Relaxed structures: WReS4

In WReS4, every Re atom was replaced by Mo or Pt. Each began in the structure of WReS4, and the atoms and the lattice relaxed within its symmetry.

WPtS4 (P-6m2), relaxed in r2SCAN+D3(BJ) (VASP):
{"group": "P-6m2", "cell": {"a": 3.261, "c": 12.158}, "sites": [["Pt", "1e", "2/3", "1/3", 0], ["S", "2g", 0, 0, 0.1238], ["S", "2i", "2/3", "1/3", 0.3741], ["W", "1b", 0, 0, 0.5]]}

WPtS4 (P-6m2), relaxed in rev-vdW-DF2 (VASP):
{"group": "P-6m2", "cell": {"a": 3.26, "c": 12.19}, "sites": [["Pt", "1e", "2/3", "1/3", 0], ["S", "2g", 0, 0, 0.1258], ["S", "2i", "2/3", "1/3", 0.373], ["W", "1b", 0, 0, 0.5]]}
